Relaxed structures: NiPbF6

In NiPbF6, every Ni atom was replaced by Fe, Co, Cu or Pt. Each began in the structure of NiPbF6, and the atoms and the lattice relaxed within its symmetry.

NiPbF6 (R-3), spin-polarized, relaxed in PBEsol:
{"group": "R-3", "cell": {"a": 5.173, "c": 14.124}, "sites": [["F", "18f", 0.0168, 0.3147, 0.5798], ["Ni", "3b", 0, 0, 0.5], ["Pb", "3a", 0, 0, 0]]}

NiPbF6 (R-3), spin-polarized, relaxed in r2SCAN0:
{"group": "R-3", "cell": {"a": 5.133, "c": 14.111}, "sites": [["F", "18f", 0.0073, 0.641, 0.2489], ["Ni", "3b", 0, 0, 0.5], ["Pb", "3a", 0, 0, 0]]}

FePbF6 (R-3), spin-polarized, unstable to distortion according to a learned potential, relaxed in r2SCAN:
{"group": "R-3", "cell": {"a": 5.873, "c": 14.4}, "sites": [["F", "18f", 0.0278, 0.5039, 0.2431], ["Fe", "3b", 0, 0, 0.5], ["Pb", "3a", 0, 0, 0]]}

FePbF6 (R-3), spin-polarized, unstable to distortion according to a learned potential, relaxed in HSE06:
{"group": "R-3", "cell": {"a": 5.748, "c": 14.382}, "sites": [["F", "18f", 0.0254, 0.4514, 0.244], ["Fe", "3b", 0, 0, 0.5], ["Pb", "3a", 0, 0, 0]]}

CoPbF6 (R-3), spin-polarized, unstable to distortion according to a learned potential, relaxed in r2SCAN:
{"group": "R-3", "cell": {"a": 5.207, "c": 14.198}, "sites": [["Co", "3b", 0, 0, 0.5], ["F", "18f", 0.0139, 0.6478, 0.2477], ["Pb", "3a", 0, 0, 0]]}

PtPbF6 (R-3), relaxed in PBEsol:
{"group": "R-3", "cell": {"a": 5.444, "c": 15.287}, "sites": [["F", "18f", 0.0162, 0.7195, 0.4253], ["Pb", "3a", 0, 0, 0], ["Pt", "3b", 0, 0, 0.5]]}

PtPbF6 (R-3), relaxed in r2SCAN0:
{"group": "R-3", "cell": {"a": 5.369, "c": 15.397}, "sites": [["F", "18f", 0.022, 0.2995, 0.4263], ["Pb", "3a", 0, 0, 0], ["Pt", "3b", 0, 0, 0.5]]}

PtPbF6 (R-3), relaxed in HSE06:
{"group": "R-3", "cell": {"a": 5.764, "c": 15.211}, "sites": [["F", "18f", 0.0267, 0.2855, 0.5738], ["Pb", "3a", 0, 0, 0], ["Pt", "3b", 0, 0, 0.5]]}

PtPbF6 (R-3), held on the lattice of NiPbF6, relaxed in PBEsol:
{"group": "R-3", "cell": {"a": 5.173, "c": 14.124}, "sites": [["F", "18f", 0.0037, 0.4043, 0.9106], ["Pb", "3a", 0, 0, 0], ["Pt", "3b", 0, 0, 0.5]]}

PtPbF6 (R-3), held on the lattice of NiPbF6, relaxed in r2SCAN:
{"group": "R-3", "cell": {"a": 5.109, "c": 14.191}, "sites": [["F", "18f", 0.0084, 0.4124, 0.9108], ["Pb", "3a", 0, 0, 0], ["Pt", "3b", 0, 0, 0.5]]}

PtPbF6 (R-3), held on the lattice of NiPbF6, relaxed in HSE06:
{"group": "R-3", "cell": {"a": 5.327, "c": 14.104}, "sites": [["F", "18f", 0.011, 0.3997, 0.0901], ["Pb", "3a", 0, 0, 0], ["Pt", "3b", 0, 0, 0.5]]}
